Relaxed structures: Ti2PdIn

In Ti2PdIn, one Pd atom in 8 was replaced by Co, Ni or Ag. All runs used one cell of 32 atoms, in which the atoms and the lattice relaxed.

Ti2PdIn (P4/mmm), relaxed in r2SCAN+rVV10:
{"group": "P4/mmm", "cell": {"a": 3.971, "c": 4.261}, "sites": [["In", "1c", 0.5, 0.5, 0], ["Pd", "1a", 0, 0, 0], ["Ti", "2e", 0, 0.5, 0.5]]}

Ti2PdIn (P4/mmm), relaxed in HSE12s:
{"group": "P4/mmm", "cell": {"a": 3.963, "c": 4.319}, "sites": [["In", "1c", 0.5, 0.5, 0], ["Pd", "1a", 0, 0, 0], ["Ti", "2e", 0, 0.5, 0.5]]}

Ti2PdIn (P4/mmm), relaxed in HSE06:
{"group": "P4/mmm", "cell": {"a": 3.966, "c": 4.307}, "sites": [["In", "1c", 0.5, 0.5, 0], ["Pd", "1a", 0, 0, 0], ["Ti", "2e", 0, 0.5, 0.5]]}

Co substituting for Pd in Ti2PdIn (P4/mmm), 1 in 8, spin-polarized, relaxed in r2SCAN:
{"group": "I4/mmm", "cell": {"a": 11.33, "c": 8.504}, "sites": [["Co", "2a", 0, 0, 0], ["In", "8i", 0, 0.2508, 0], ["In", "8j", 0, 0.247, 0.5], ["Pd", "2b", 0, 0, 0.5], ["Pd", "4c", 0, 0.5, 0], ["Pd", "8h", 0.2491, 0.2491, 0.5], ["Ti", "16k", 0.1228, 0.3772, 0.25], ["Ti", "16m", 0.1207, 0.1207, 0.2409]]}

Co substituting for Pd in Ti2PdIn (P4/mmm), 1 in 8, spin-polarized, relaxed in PBEsol:
{"group": "I4/mmm", "cell": {"a": 11.173, "c": 8.413}, "sites": [["Co", "2a", 0, 0, 0], ["In", "8i", 0, 0.2493, 0], ["In", "8j", 0, 0.2478, 0.5], ["Pd", "2b", 0, 0, 0.5], ["Pd", "4c", 0, 0.5, 0], ["Pd", "8h", 0.2489, 0.2489, 0.5], ["Ti", "16k", 0.1257, 0.3743, 0.25], ["Ti", "16m", 0.1221, 0.1221, 0.2424]]}

Ni substituting for Pd in Ti2PdIn (P4/mmm), 1 in 8, relaxed in r2SCAN:
{"group": "I4/mmm", "cell": {"a": 11.244, "c": 8.528}, "sites": [["In", "8i", 0, 0.2477, 0], ["In", "8j", 0, 0.249, 0.5], ["Ni", "2a", 0, 0, 0], ["Pd", "2b", 0, 0, 0.5], ["Pd", "4c", 0, 0.5, 0], ["Pd", "8h", 0.2495, 0.2495, 0.5], ["Ti", "16k", 0.1254, 0.3746, 0.25], ["Ti", "16m", 0.1233, 0.1233, 0.2463]]}

Ni substituting for Pd in Ti2PdIn (P4/mmm), 1 in 8, relaxed in PBEsol:
{"group": "I4/mmm", "cell": {"a": 11.163, "c": 8.441}, "sites": [["In", "8i", 0, 0.2478, 0], ["In", "8j", 0, 0.2491, 0.5], ["Ni", "2a", 0, 0, 0], ["Pd", "2b", 0, 0, 0.5], ["Pd", "4c", 0, 0.5, 0], ["Pd", "8h", 0.2495, 0.2495, 0.5], ["Ti", "16k", 0.1254, 0.3746, 0.25], ["Ti", "16m", 0.1233, 0.1233, 0.2465]]}

Ni substituting for Pd in Ti2PdIn (P4/mmm), 1 in 8, relaxed in r2SCAN+rVV10:
{"group": "I4/mmm", "cell": {"a": 11.201, "c": 8.502}, "sites": [["In", "8i", 0, 0.2477, 0], ["In", "8j", 0, 0.2491, 0.5], ["Ni", "2a", 0, 0, 0], ["Pd", "2b", 0, 0, 0.5], ["Pd", "4c", 0, 0.5, 0], ["Pd", "8h", 0.2495, 0.2495, 0.5], ["Ti", "16k", 0.1254, 0.3746, 0.25], ["Ti", "16m", 0.1234, 0.1234, 0.2464]]}

Ag substituting for Pd in Ti2PdIn (P4/mmm), 1 in 8, relaxed in r2SCAN:
{"group": "I4/mmm", "cell": {"a": 11.303, "c": 8.563}, "sites": [["Ag", "2a", 0, 0, 0], ["In", "8i", 0, 0.2518, 0], ["In", "8j", 0, 0.2509, 0.5], ["Pd", "2b", 0, 0, 0.5], ["Pd", "4c", 0, 0.5, 0], ["Pd", "8h", 0.2495, 0.2495, 0], ["Ti", "16k", 0.1247, 0.3753, 0.25], ["Ti", "16m", 0.1264, 0.1264, 0.2532]]}

Ag substituting for Pd in Ti2PdIn (P4/mmm), 1 in 8, relaxed in PBEsol:
{"group": "I4/mmm", "cell": {"a": 11.218, "c": 8.47}, "sites": [["Ag", "2a", 0, 0, 0], ["In", "8i", 0, 0.2515, 0], ["In", "8j", 0, 0.2508, 0.5], ["Pd", "2b", 0, 0, 0.5], ["Pd", "4c", 0, 0.5, 0], ["Pd", "8h", 0.2496, 0.2496, 0], ["Ti", "16k", 0.1246, 0.3754, 0.25], ["Ti", "16m", 0.1264, 0.1264, 0.2532]]}

Ag substituting for Pd in Ti2PdIn (P4/mmm), 1 in 8, relaxed in r2SCAN+rVV10:
{"group": "I4/mmm", "cell": {"a": 11.259, "c": 8.532}, "sites": [["Ag", "2a", 0, 0, 0], ["In", "8i", 0, 0.2518, 0], ["In", "8j", 0, 0.2509, 0.5], ["Pd", "2b", 0, 0, 0.5], ["Pd", "4c", 0, 0.5, 0], ["Pd", "8h", 0.2495, 0.2495, 0], ["Ti", "16k", 0.1247, 0.3753, 0.25], ["Ti", "16m", 0.1264, 0.1264, 0.2531]]}

Ag substituting for Pd in Ti2PdIn (P4/mmm), 1 in 8, relaxed in HSE12s:
{"group": "I4/mmm", "cell": {"a": 11.255, "c": 8.629}, "sites": [["Ag", "2a", 0, 0, 0], ["In", "8i", 0, 0.2526, 0], ["In", "8j", 0, 0.2511, 0.5], ["Pd", "2b", 0, 0, 0.5], ["Pd", "4c", 0, 0.5, 0], ["Pd", "8h", 0.2493, 0.2493, 0], ["Ti", "16k", 0.125, 0.375, 0.25], ["Ti", "16m", 0.1261, 0.1261, 0.253]]}

Ag substituting for Pd in Ti2PdIn (P4/mmm), 1 in 8, relaxed in HSE06:
{"group": "I4/mmm", "cell": {"a": 11.256, "c": 8.616}, "sites": [["Ag", "2a", 0, 0, 0], ["In", "8i", 0, 0.2524, 0], ["In", "8j", 0, 0.251, 0.5], ["Pd", "2b", 0, 0, 0.5], ["Pd", "4c", 0, 0.5, 0], ["Pd", "8h", 0.2494, 0.2494, 0], ["Ti", "16k", 0.125, 0.375, 0.25], ["Ti", "16m", 0.1263, 0.1263, 0.2531]]}
